Relaxed structures: TaCoCu2

Superlattices of TaCoCu2 and TaAgCu2 were built with (010) interfaces. Each has n planes of Co and then n of Ag, and n was varied. Indices refer to the conventional cell of the ordered crystal (Pmmn). Each stands free: its atoms and lattice relaxed, so the two kinds of layer share one in-plane lattice. The two pure crystals are given unstrained, in the same structure.

TaCoCu2 (Pmmn), relaxed in PBEsol (GPAW):
{"group": "Pmmn", "origin": 2, "cell": {"a": 4.311, "b": 4.921, "c": 4.707}, "sites": [["Co", "2b", 0.25, 0.75, 0.1528], ["Cu", "4e", 0.25, 0.5026, 0.6351], ["Ta", "2a", 0.25, 0.25, 0.126]]}

Ta2CoAgCu4 (Pmm2), 1 + 1 superlattice, relaxed in PBEsol (GPAW):
{"group": "Pmm2", "cell": {"a": 4.311, "b": 5.468, "c": 4.535}, "sites": [["Ag", "1c", 0.5, 0, 0.1878], ["Co", "1b", 0, 0.5, 0.8396], ["Cu", "2g", 0, 0.2646, 0.3441], ["Cu", "2h", 0.5, 0.2593, 0.6589], ["Ta", "1a", 0, 0, 0.8284], ["Ta", "1d", 0.5, 0.5, 0.1383]]}

Ta2CoAgCu4 (P21/m), 2 + 2 superlattice, relaxed in PBEsol (GPAW):
{"group": "P2_1/m", "cell": {"a": 4.572, "b": 4.336, "c": 10.792, "beta": 90.87}, "sites": [["Ag", "2e", 0.1806, 0.75, 0.1234], ["Co", "2e", 0.1633, 0.75, 0.6237], ["Cu", "2e", 0.3277, 0.25, 0.9993], ["Cu", "2e", 0.3299, 0.25, 0.2641], ["Cu", "2e", 0.3587, 0.25, 0.7361], ["Cu", "2e", 0.3601, 0.25, 0.4961], ["Ta", "2e", 0.1263, 0.75, 0.3893], ["Ta", "2e", 0.1852, 0.75, 0.8549]]}

TaAgCu2 (started in I4/mmm), relaxed in PBEsol (GPAW):
{"group": "Fm-3m", "cell": {"a": 6.083}, "sites": [["Ag", "4a", 0, 0, 0], ["Cu", "8c", 0.25, 0.25, 0.25], ["Ta", "4b", 0, 0, 0.5]]}
